Relaxed structures: ZnO

One point defect at a time was put into ZnO: Zn vacancy; O interstitial; H interstitial. The perfect cell has 36 atoms. Its lattice was held, and the atoms relaxed.

A neutral Zn vacancy in ZnO (P63mc), 36-atom cell, spin-polarized, relaxed in PBEsol (VASP):
{"group": "R3m", "cell": {"a": 9.713, "c": 15.677}, "sites": [["O", "3a", 0, 0, 0.0697], ["O", "3a", 0, 0, 0.4223], ["O", "3a", 0, 0, 0.7348], ["O", "9b", 0.0918, 0.5459, 0.9011], ["O", "9b", 0.1063, 0.5531, 0.2393], ["O", "9b", 0.1107, 0.2213, 0.9035], ["O", "18c", 0.0008, 0.334, 0.7374], ["Zn", "3a", 0, 0, 0.6059], ["Zn", "3a", 0, 0, 0.9437], ["Zn", "9b", 0.1098, 0.2197, 0.1135], ["Zn", "9b", 0.1107, 0.2214, 0.7766], ["Zn", "9b", 0.1109, 0.5554, 0.1109], ["Zn", "18c", 0.0036, 0.3361, 0.9448]]}

A neutral O interstitial in ZnO (P63mc), 36-atom cell, relaxed in PBEsol (VASP):
37
Lattice="0 5.6077 5.2255 -4.8564 2.8038 -5.2255 -4.8564 -2.8038 5.2255" pbc="T T T"
O -6.485 1.807 -3.213
O -3.249 1.812 -3.236
O -4.862 4.551 -3.121
O -4.846 6.498 -0.655
O -1.634 0.844 -0.624
O -8.104 0.871 -0.623
O -4.865 0.879 -0.607
O -6.397 3.682 -0.596
O -3.28 3.695 -0.624
Zn -3.213 1.833 -0.054
Zn -6.498 1.827 -0.026
Zn -4.838 4.658 0.029
O -4.874 -1.015 1.95
O -6.51 1.818 1.95
O -3.168 1.859 1.9
O -8.088 4.626 2.024
O -4.872 4.62 2.013
O -1.683 4.653 2.104
Zn -4.838 0.895 2.323
Zn -6.477 3.659 2.632
Zn -4.862 6.488 2.639
Zn -8.073 0.866 2.651
Zn -1.663 0.867 2.67
Zn -3.275 3.658 2.67
O -4.342 1.181 4.161
O -6.491 3.686 4.603
O -3.204 3.758 4.63
O -5.25 0.657 5.186
Zn -8.106 4.616 5.235
Zn -4.861 4.598 5.199
Zn -3.009 1.951 5.33
Zn -1.579 4.62 5.255
Zn -4.87 -1.223 5.378
Zn -6.688 1.926 5.378
Zn -4.889 0.865 7.766
Zn -6.48 3.715 7.876
Zn -3.263 3.701 7.857

A neutral H interstitial in ZnO (P63mc), 36-atom cell, relaxed in PBEsol (VASP):
{"group": "R3m", "cell": {"a": 9.713, "c": 15.677}, "sites": [["H", "3a", 0, 0, 0.9634], ["O", "3a", 0, 0, 0.0262], ["O", "3a", 0, 0, 0.3501], ["O", "3a", 0, 0, 0.6883], ["O", "9b", 0.2197, 0.4395, 0.5099], ["O", "9b", 0.2211, 0.1105, 0.1827], ["O", "9b", 0.2215, 0.1107, 0.5173], ["O", "18c", 0.0022, 0.3389, 0.68], ["Zn", "3a", 0, 0, 0.2245], ["Zn", "3a", 0, 0, 0.5578], ["Zn", "3a", 0, 0, 0.834], ["Zn", "9b", 0.2155, 0.431, 0.3807], ["Zn", "9b", 0.2167, 0.4335, 0.7255], ["Zn", "9b", 0.2209, 0.1105, 0.3911], ["Zn", "18c", 0.0007, 0.3324, 0.8875]]}
